Relaxed structures: Ir7In

In Ir7In, every In atom was replaced by Zn, Cd or Sn. Each began in the structure of Ir7In, and the atoms and the lattice relaxed within its symmetry.

Ir7In (Fm-3m), relaxed in SOGGA (VASP):
{"group": "Fm-3m", "cell": {"a": 7.733}, "sites": [["In", "4b", 0, 0, 0.5], ["Ir", "4a", 0, 0, 0], ["Ir", "24d", 0, 0.25, 0.25]]}

Ir7In (Fm-3m), relaxed in rVV10 (VASP):
{"group": "Fm-3m", "cell": {"a": 7.937}, "sites": [["In", "4b", 0, 0, 0.5], ["Ir", "4a", 0, 0, 0], ["Ir", "24d", 0, 0.25, 0.25]]}

Ir7In (Fm-3m), relaxed in SCAN (VASP):
{"group": "Fm-3m", "cell": {"a": 7.686}, "sites": [["In", "4b", 0, 0, 0.5], ["Ir", "4a", 0, 0, 0], ["Ir", "24d", 0, 0.25, 0.25]]}

Ir7Zn (Fm-3m), relaxed in SOGGA (VASP):
{"group": "Fm-3m", "cell": {"a": 7.624}, "sites": [["Ir", "4a", 0, 0, 0], ["Ir", "24d", 0, 0.25, 0.25], ["Zn", "4b", 0, 0, 0.5]]}

Ir7Zn (Fm-3m), relaxed in SCAN (VASP):
{"group": "Fm-3m", "cell": {"a": 7.566}, "sites": [["Ir", "4a", 0, 0, 0], ["Ir", "24d", 0, 0.25, 0.25], ["Zn", "4b", 0, 0, 0.5]]}

Ir7Cd (Fm-3m), relaxed in SOGGA (VASP):
{"group": "Fm-3m", "cell": {"a": 7.721}, "sites": [["Cd", "4b", 0, 0, 0.5], ["Ir", "4a", 0, 0, 0], ["Ir", "24d", 0, 0.25, 0.25]]}

Ir7Cd (Fm-3m), relaxed in SCAN (VASP):
{"group": "Fm-3m", "cell": {"a": 7.679}, "sites": [["Cd", "4b", 0, 0, 0.5], ["Ir", "4a", 0, 0, 0], ["Ir", "24d", 0, 0.25, 0.25]]}

Ir7Sn (Fm-3m), relaxed in SOGGA (VASP):
{"group": "Fm-3m", "cell": {"a": 7.741}, "sites": [["Ir", "4a", 0, 0, 0], ["Ir", "24d", 0, 0.25, 0.25], ["Sn", "4b", 0, 0, 0.5]]}

Ir7Sn (Fm-3m), relaxed in rVV10 (VASP):
{"group": "Fm-3m", "cell": {"a": 7.943}, "sites": [["Ir", "4a", 0, 0, 0], ["Ir", "24d", 0, 0.25, 0.25], ["Sn", "4b", 0, 0, 0.5]]}

Ir7Sn (Fm-3m), relaxed in SCAN (VASP):
{"group": "Fm-3m", "cell": {"a": 7.691}, "sites": [["Ir", "4a", 0, 0, 0], ["Ir", "24d", 0, 0.25, 0.25], ["Sn", "4b", 0, 0, 0.5]]}

Ir7Cd (Fm-3m), held on the lattice of Ir7In, relaxed in r2SCAN (our DFT code):
{"group": "Fm-3m", "cell": {"a": 7.784}, "sites": [["Cd", "4b", 0, 0, 0.5], ["Ir", "4a", 0, 0, 0], ["Ir", "24d", 0, 0.25, 0.25]]}

Ir7Cd (Fm-3m), held on the lattice of Ir7In, relaxed in PBEsol (our DFT code):
{"group": "Fm-3m", "cell": {"a": 7.754}, "sites": [["Cd", "4b", 0, 0, 0.5], ["Ir", "4a", 0, 0, 0], ["Ir", "24d", 0, 0.25, 0.25]]}

Ir7Cd (Fm-3m), held on the lattice of Ir7In, relaxed in SOGGA (VASP):
{"group": "Fm-3m", "cell": {"a": 7.733}, "sites": [["Cd", "4b", 0, 0, 0.5], ["Ir", "4a", 0, 0, 0], ["Ir", "24d", 0, 0.25, 0.25]]}

Ir7Cd (Fm-3m), held on the lattice of Ir7In, relaxed in SCAN (VASP):
{"group": "Fm-3m", "cell": {"a": 7.686}, "sites": [["Cd", "4b", 0, 0, 0.5], ["Ir", "4a", 0, 0, 0], ["Ir", "24d", 0, 0.25, 0.25]]}

Ir7Cd (Fm-3m), held on the lattice of Ir7In, relaxed in HSE06 (our DFT code):
{"group": "Fm-3m", "cell": {"a": 7.749}, "sites": [["Cd", "4b", 0, 0, 0.5], ["Ir", "4a", 0, 0, 0], ["Ir", "24d", 0, 0.25, 0.25]]}
